Relaxed structures: SiC

Hydrostatic pressure was applied to SiC. The atoms and the lattice relaxed at each pressure.

SiC (P63mc), at 5 GPa, relaxed in PBEsol (Quantum ESPRESSO):
{"group": "P6_3mc", "cell": {"a": 3.054, "c": 5.01}, "sites": [["C", "2b", "1/3", "2/3", 0.8754], ["Si", "2b", "1/3", "2/3", 0.4996]]}

SiC (P63mc), at 5 GPa, relaxed in optB88-vdW (VASP):
{"group": "P6_3mc", "cell": {"a": 3.069, "c": 5.041}, "sites": [["C", "2b", "1/3", "2/3", 0.8753], ["Si", "2b", "1/3", "2/3", 0.4997]]}

SiC (P63mc), at 5 GPa, relaxed in SCAN (VASP):
{"group": "P6_3mc", "cell": {"a": 3.05, "c": 5.006}, "sites": [["C", "2b", "1/3", "2/3", 0.8752], ["Si", "2b", "1/3", "2/3", 0.4998]]}

SiC (P63mc), at 10 GPa, relaxed in PBEsol (Quantum ESPRESSO):
{"group": "P6_3mc", "cell": {"a": 3.034, "c": 4.977}, "sites": [["C", "2b", "1/3", "2/3", 0.8754], ["Si", "2b", "1/3", "2/3", 0.4996]]}

SiC (P63mc), at 10 GPa, relaxed in optB88-vdW (VASP):
{"group": "P6_3mc", "cell": {"a": 3.048, "c": 5.005}, "sites": [["C", "2b", "1/3", "2/3", 0.8753], ["Si", "2b", "1/3", "2/3", 0.4997]]}

SiC (P63mc), at 10 GPa, relaxed in SCAN (VASP):
{"group": "P6_3mc", "cell": {"a": 3.03, "c": 4.973}, "sites": [["C", "2b", "1/3", "2/3", 0.8752], ["Si", "2b", "1/3", "2/3", 0.4998]]}

SiC (P63mc), at 20 GPa, relaxed in PBEsol (Quantum ESPRESSO):
{"group": "P6_3mc", "cell": {"a": 2.998, "c": 4.916}, "sites": [["C", "2b", "1/3", "2/3", 0.8754], ["Si", "2b", "1/3", "2/3", 0.4996]]}

SiC (P63mc), at 20 GPa, relaxed in optB88-vdW (VASP):
{"group": "P6_3mc", "cell": {"a": 3.01, "c": 4.942}, "sites": [["C", "2b", "1/3", "2/3", 0.8753], ["Si", "2b", "1/3", "2/3", 0.4997]]}

SiC (P63mc), at 20 GPa, relaxed in SCAN (VASP):
{"group": "P6_3mc", "cell": {"a": 2.996, "c": 4.915}, "sites": [["C", "2b", "1/3", "2/3", 0.8755], ["Si", "2b", "1/3", "2/3", 0.4995]]}
